Relaxed structures: InGaO3

In InGaO3, every In atom was replaced by Al or Sc. Each began in the structure of InGaO3, and the atoms and the lattice relaxed within its symmetry.

ScGaO3 (R32), held on the lattice of InGaO3, relaxed in PBEsol (Quantum ESPRESSO):
{"group": "R32", "cell": {"a": 5.271, "c": 13.894}, "sites": [["Ga", "6c", 0, 0, 0.3949], ["O", "9d", 0, 0.3134, 0], ["O", "9e", 0, 0.7103, 0.5], ["Sc", "6c", 0, 0, 0.1074]]}
